Relaxed structures: InAs

One point defect at a time was put into InAs: In vacancy; As-on-In antisite; As vacancy. The perfect cell has 32 atoms. Its lattice was held, and the atoms relaxed.

A neutral In vacancy in InAs (F-43m), 32-atom cell, relaxed in LDA (GPAW):
{"group": "I-43m", "cell": {"a": 12.03}, "sites": [["As", "8c", 0.1049, 0.1049, 0.8951], ["As", "24g", 0.1265, 0.3734, 0.6266], ["In", "6b", 0, 0, 0.5], ["In", "24g", 0.0061, 0.243, 0.757]]}

A neutral As-on-In antisite in InAs (F-43m), 32-atom cell, relaxed in LDA (GPAW):
{"group": "I-43m", "cell": {"a": 12.03}, "sites": [["As", "2a", 0, 0, 0], ["As", "8c", 0.1243, 0.1243, 0.8757], ["As", "24g", 0.1246, 0.3748, 0.6252], ["In", "6b", 0, 0, 0.5], ["In", "24g", 0.0008, 0.2498, 0.2498]]}

A neutral As vacancy in InAs (F-43m), 32-atom cell, relaxed in LDA (GPAW):
{"group": "I-43m", "cell": {"a": 12.03}, "sites": [["As", "6b", 0, 0, 0.5], ["As", "24g", 0.0012, 0.2457, 0.2457], ["In", "8c", 0.1092, 0.1092, 0.1092], ["In", "24g", 0.1261, 0.3733, 0.3733]]}
